Trigonal SnC12Si from first principles

SnC12Si was modelled from SnGe12Si (R3m; itself made from Ge by substitution) by replacing Ge by C.

VASP relaxed the cell in r2SCAN, with PBE PAW potentials (C, Si, Sn_d), a 520 eV cutoff, Gaussian smearing of 0.1 eV. A copy was also relaxed with the machine-learned potential PET-OMat-S.

Computing times, on virtual CPUs of a shared AMD EPYC server
Method | k-points | One run
r2SCAN (VASP) | 12×12×12 | 6.3 min on 8 CPUs
PET-OMat-S | n/a | under 1 s on 1 CPU
One run is the wall time to compute the 14-atom cell from scratch, at fixed geometry with those k-points, plus any analysis of its bands, orbitals and charges, which differs between methods.

An atom moved by 1.0 Å as the cell relaxed, so its bonds may not be those that it was built with. A machine-learned potential finds that this structure, once disturbed, distorts and gains at least 176 meV per atom. The formation energy's elemental references include diamond-cubic C. The density of states is a broadened average over interpolated bands, and can be 20% or more from the value at the Fermi level itself.

The crystal is trigonal (R3m). Its primitive cell in extended XYZ format, in Å:
14
Lattice="1.3341 2.3107 0 -1.3341 2.3107 0 0 -1.5404 17.25" pbc="T T T"
Si 0 1.54 7.061
C 0 0 15.493
C 0 0 14.017
C 0 1.54 13.481
C 0 1.54 11.947
C 0 3.081 11.434
C 0 3.081 9.901
C 0 0 9.383
C 0 0 7.857
C 0 1.54 5.167
C 0 3.081 4.66
C 0 3.081 3.103
C 0 0 2.633
Sn 0 0 0.301

Formation energy (eV/atom): r2SCAN gives 0.700, PET-OMat-S gives 0.686
Volume per atom (Å³): r2SCAN gives 7.60, PET-OMat-S gives 7.80
Density of states within 0.4 eV of E_F (states/eV per atom): r2SCAN gives 0.09

It has no band gap in r2SCAN, and the states at the Fermi level are mainly C p.

At 0 K, PET-OMat-S finds it unstable against strain. In r2SCAN it is unstable against its elements.